Relaxed structures: In3SbBi2

One point defect at a time was put into In3SbBi2: In vacancy (site 3 of 4); In interstitial. The perfect cell has 24 atoms. Its lattice was held, and the atoms relaxed.

A neutral In vacancy (site 3 of 4) in In3SbBi2 (Pmm2), 24-atom cell, relaxed in PBEsol (VASP):
23
Lattice="-4.8071 0 -4.8762 4.8071 0 -4.8762 0 -14.7053 0" pbc="T T T"
Sb 0.169 -9.771 -6.892
Bi 0.126 -14.654 -6.837
Sb 0.139 -4.978 -6.72
In -2.404 -4.955 -4.986
In -2.404 -14.675 -4.911
In -4.716 -12.084 -4.931
In -0.091 -12.084 -4.931
In 2.404 -9.805 -4.86
In -4.726 -7.496 -4.907
In -0.081 -7.496 -4.907
In 0.034 -2.472 -4.947
In 2.404 -14.629 -4.747
In 2.404 -4.983 -4.741
Bi 2.404 -7.44 -2.95
Bi 2.404 -2.457 -2.962
Bi 2.404 -12.168 -2.941
Bi -2.404 -2.508 -2.948
Bi -2.404 -12.152 -2.816
Bi -2.404 -7.4 -2.811
Bi -0.126 -14.654 -1.96
Sb -0.169 -9.771 -2.016
Sb -0.139 -4.978 -1.844
In -0.034 -2.472 -0.07

A neutral In interstitial in In3SbBi2 (Pmm2), 24-atom cell, relaxed in PBEsol (VASP):
25
Lattice="-4.8071 0 -4.8762 4.8071 0 -4.8762 0 -14.7053 0" pbc="T T T"
In -0.905 -9.856 -8.356
Bi -0.11 -0.15 -6.779
Sb -0.102 -4.914 -6.62
In 2.955 -9.876 -6.362
Sb 0.083 -9.765 -5.661
In -2.624 -4.873 -4.951
In 2.347 -4.906 -4.907
In -2.594 -0.204 -4.934
In 2.313 -0.159 -4.881
In -0.147 -2.526 -4.833
In 4.647 -2.521 -4.847
In -0.115 -12.546 -4.718
In -2.751 -9.85 -4.707
In -0.14 -7.055 -4.503
Bi -2.681 -12.479 -3.041
Bi -2.783 -7.243 -2.999
Bi -2.548 -2.564 -2.923
Bi 2.235 -2.56 -2.91
Bi 2.372 -12.586 -2.815
Bi 2.471 -7.101 -2.782
Sb 0.898 -9.821 -2.581
Bi -0.17 -0.166 -2.02
Sb -0.171 -4.852 -1.934
In -0.199 -7.425 -0.371
In -0.198 -12.303 -0.315
